Relaxed structures: TiPt2S2Se4

In TiPt2S2Se4 at 0.5 GPa, every Pt atom was replaced by Zr, Mo or Hf. Each began in the structure of TiPt2S2Se4, and the atoms and the lattice relaxed at 0.5 GPa within its symmetry.

TiPt2S2Se4 (P3m1), at 0.5 GPa, relaxed in r2SCAN+rVV10 (our DFT code):
{"group": "P3m1", "cell": {"a": 3.619, "c": 16.281}, "sites": [["Pt", "1a", 0, 0, 0.3461], ["Pt", "1a", 0, 0, 0.657], ["S", "1b", "1/3", "2/3", 0.42], ["S", "1c", "2/3", "1/3", 0.9157], ["Se", "1b", "1/3", "2/3", 0.0882], ["Se", "1b", "1/3", "2/3", 0.7408], ["Se", "1c", "2/3", "1/3", 0.2635], ["Se", "1c", "2/3", "1/3", 0.5745], ["Ti", "1a", 0, 0, 0.9941]]}

TiPt2S2Se4 (P3m1), at 0.5 GPa, relaxed in rVV10 (our DFT code):
{"group": "P3m1", "cell": {"a": 3.689, "c": 16.145}, "sites": [["Pt", "1a", 0, 0, 0.3447], ["Pt", "1a", 0, 0, 0.658], ["S", "1b", "1/3", "2/3", 0.4206], ["S", "1c", "2/3", "1/3", 0.9153], ["Se", "1b", "1/3", "2/3", 0.0903], ["Se", "1b", "1/3", "2/3", 0.7442], ["Se", "1c", "2/3", "1/3", 0.2599], ["Se", "1c", "2/3", "1/3", 0.5731], ["Ti", "1a", 0, 0, 0.9939]]}

TiPt2S2Se4 (P3m1), at 0.5 GPa, relaxed in LDA (GPAW):
{"group": "P3m1", "cell": {"a": 3.597, "c": 15.087}, "sites": [["Pt", "1a", 0, 0, 0.3464], ["Pt", "1a", 0, 0, 0.6555], ["S", "1b", "1/3", "2/3", 0.4243], ["S", "1c", "2/3", "1/3", 0.9115], ["Se", "1b", "1/3", "2/3", 0.0959], ["Se", "1b", "1/3", "2/3", 0.7446], ["Se", "1c", "2/3", "1/3", 0.2584], ["Se", "1c", "2/3", "1/3", 0.568], ["Ti", "1a", 0, 0, 0.9955]]}

TiZr2S2Se4 (P3m1), at 0.5 GPa, relaxed in r2SCAN+rVV10 (our DFT code):
{"group": "P3m1", "cell": {"a": 3.667, "c": 17.893}, "sites": [["S", "1b", "1/3", "2/3", 0.4152], ["S", "1c", "2/3", "1/3", 0.9239], ["Se", "1b", "1/3", "2/3", 0.078], ["Se", "1b", "1/3", "2/3", 0.7604], ["Se", "1c", "2/3", "1/3", 0.244], ["Se", "1c", "2/3", "1/3", 0.5794], ["Ti", "1a", 0, 0, 0.9933], ["Zr", "1a", 0, 0, 0.3358], ["Zr", "1a", 0, 0, 0.6699]]}

TiZr2S2Se4 (P3m1), at 0.5 GPa, relaxed in rVV10 (our DFT code):
{"group": "P3m1", "cell": {"a": 3.697, "c": 17.9}, "sites": [["S", "1b", "1/3", "2/3", 0.4163], ["S", "1c", "2/3", "1/3", 0.923], ["Se", "1b", "1/3", "2/3", 0.0796], ["Se", "1b", "1/3", "2/3", 0.7621], ["Se", "1c", "2/3", "1/3", 0.2425], ["Se", "1c", "2/3", "1/3", 0.5777], ["Ti", "1a", 0, 0, 0.9927], ["Zr", "1a", 0, 0, 0.3362], ["Zr", "1a", 0, 0, 0.6699]]}

TiZr2S2Se4 (P3m1), at 0.5 GPa, relaxed in LDA (GPAW):
{"group": "P3m1", "cell": {"a": 3.562, "c": 17.174}, "sites": [["S", "1b", "1/3", "2/3", 0.419], ["S", "1c", "2/3", "1/3", 0.9205], ["Se", "1b", "1/3", "2/3", 0.0831], ["Se", "1b", "1/3", "2/3", 0.7655], ["Se", "1c", "2/3", "1/3", 0.2382], ["Se", "1c", "2/3", "1/3", 0.5745], ["Ti", "1a", 0, 0, 0.9941], ["Zr", "1a", 0, 0, 0.3351], ["Zr", "1a", 0, 0, 0.67]]}

TiMo2S2Se4 (P3m1), at 0.5 GPa, relaxed in r2SCAN+rVV10 (our DFT code):
{"group": "P3m1", "cell": {"a": 3.349, "c": 18.296}, "sites": [["Mo", "1a", 0, 0, 0.3396], ["Mo", "1a", 0, 0, 0.6671], ["S", "1b", "1/3", "2/3", 0.4194], ["S", "1c", "2/3", "1/3", 0.9165], ["Se", "1b", "1/3", "2/3", 0.0821], ["Se", "1b", "1/3", "2/3", 0.7577], ["Se", "1c", "2/3", "1/3", 0.248], ["Se", "1c", "2/3", "1/3", 0.5766], ["Ti", "1a", 0, 0, 0.9929]]}

TiMo2S2Se4 (P3m1), at 0.5 GPa, relaxed in rVV10 (our DFT code):
{"group": "P3m1", "cell": {"a": 3.391, "c": 18.365}, "sites": [["Mo", "1a", 0, 0, 0.3398], ["Mo", "1a", 0, 0, 0.6673], ["S", "1b", "1/3", "2/3", 0.4203], ["S", "1c", "2/3", "1/3", 0.9159], ["Se", "1b", "1/3", "2/3", 0.0831], ["Se", "1b", "1/3", "2/3", 0.7596], ["Se", "1c", "2/3", "1/3", 0.2464], ["Se", "1c", "2/3", "1/3", 0.5752], ["Ti", "1a", 0, 0, 0.9925]]}

TiMo2S2Se4 (P3m1), at 0.5 GPa, relaxed in LDA (GPAW):
{"group": "P3m1", "cell": {"a": 3.265, "c": 17.631}, "sites": [["Mo", "1a", 0, 0, 0.3406], ["Mo", "1a", 0, 0, 0.6672], ["S", "1b", "1/3", "2/3", 0.4241], ["S", "1c", "2/3", "1/3", 0.9118], ["Se", "1b", "1/3", "2/3", 0.0855], ["Se", "1b", "1/3", "2/3", 0.762], ["Se", "1c", "2/3", "1/3", 0.2443], ["Se", "1c", "2/3", "1/3", 0.5724], ["Ti", "1a", 0, 0, 0.9921]]}

TiHf2S2Se4 (P3m1), at 0.5 GPa, relaxed in r2SCAN+rVV10 (our DFT code):
{"group": "P3m1", "cell": {"a": 3.642, "c": 17.946}, "sites": [["Hf", "1a", 0, 0, 0.3361], ["Hf", "1a", 0, 0, 0.6697], ["S", "1b", "1/3", "2/3", 0.4146], ["S", "1c", "2/3", "1/3", 0.9232], ["Se", "1b", "1/3", "2/3", 0.0781], ["Se", "1b", "1/3", "2/3", 0.759], ["Se", "1c", "2/3", "1/3", 0.2456], ["Se", "1c", "2/3", "1/3", 0.5804], ["Ti", "1a", 0, 0, 0.9931]]}

TiHf2S2Se4 (P3m1), at 0.5 GPa, relaxed in rVV10 (our DFT code):
{"group": "P3m1", "cell": {"a": 3.678, "c": 17.951}, "sites": [["Hf", "1a", 0, 0, 0.3364], ["Hf", "1a", 0, 0, 0.6698], ["S", "1b", "1/3", "2/3", 0.4157], ["S", "1c", "2/3", "1/3", 0.9224], ["Se", "1b", "1/3", "2/3", 0.0796], ["Se", "1b", "1/3", "2/3", 0.7609], ["Se", "1c", "2/3", "1/3", 0.244], ["Se", "1c", "2/3", "1/3", 0.5788], ["Ti", "1a", 0, 0, 0.9925]]}

TiHf2S2Se4 (P3m1), at 0.5 GPa, relaxed in LDA (GPAW):
{"group": "P3m1", "cell": {"a": 3.548, "c": 17.267}, "sites": [["Hf", "1a", 0, 0, 0.3351], ["Hf", "1a", 0, 0, 0.6701], ["S", "1b", "1/3", "2/3", 0.4179], ["S", "1c", "2/3", "1/3", 0.9202], ["Se", "1b", "1/3", "2/3", 0.0828], ["Se", "1b", "1/3", "2/3", 0.7641], ["Se", "1c", "2/3", "1/3", 0.2399], ["Se", "1c", "2/3", "1/3", 0.5761], ["Ti", "1a", 0, 0, 0.9939]]}
